Computed properties of HfZrTi2S8 (C222)

This crystal was derived from ZrTiO4 (I-4m2; itself made from TiO2 by substitution) by replacing 50% of the Zr by Hf in an ordered pattern, then replacing O by S.

Structure relaxed by r2SCAN in the program VASP. Also run on that structure: the hybrid PBE0 (VASP). Relaxed separately: PBEsol (VASP).

Computing times, on virtual CPUs of a shared server
Method | k-points | One run
r2SCAN (VASP) | 4×4×4 | not given
r2SCAN (GPAW) | 4×4×4 | 14 min on 8 CPUs
PBEsol (VASP) | 4×4×4 | not given
r2SCAN+rVV10 (VASP) | 4×4×4 | not given
PBE0 (VASP) | 2×3×3 | not given
One run is the wall time to compute the 12-atom cell from scratch, at fixed geometry with those k-points, plus any analysis of its bands, orbitals and charges, which differs between methods.

The cell's proportions changed by 23% as it relaxed. A machine-learned potential finds that this structure, once disturbed, distorts and gains at least 13 meV per atom. The formation energy's elemental references include the S8 molecule.

The crystal is orthorhombic (C222). Its primitive cell in POSCAR format:
HfZrTi2S8
1.0
-4.9537 4.9537 0
-4.9537 -4.9537 0
2.4768 2.4768 5.3951
S Ti Hf Zr
8 2 1 1
Direct
0.7518 0.7226 0.9433
0.2482 0.2207 0.9433
0 0.2325 0.4649
0.5 0.7346 0.4691
0.7518 0.2774 0.0567
0.2482 0.7793 0.0567
0.5 0.2654 0.5309
0 0.7675 0.5351
0.7505 0.5 0.5
0.2495 0 0.5
0 0 0
0.5 0.5 0

Property | Method and value
Band gap (eV) | r2SCAN gives 0.04, PBE0 gives 1.19, PBEsol gives 0.00
Formation energy (eV/atom) | r2SCAN gives −1.504, PBEsol gives −1.309
Volume per atom (Å³) | r2SCAN gives 22.07, PBEsol gives 20.90
Highest TO phonon at Γ (cm⁻¹) | PBEsol gives 442

The r2SCAN gap is so narrow that the bands may be crossed or inverted.

At 0 K, PBEsol finds it unstable, with imaginary vibration at the zone centre (down to 113i cm⁻¹).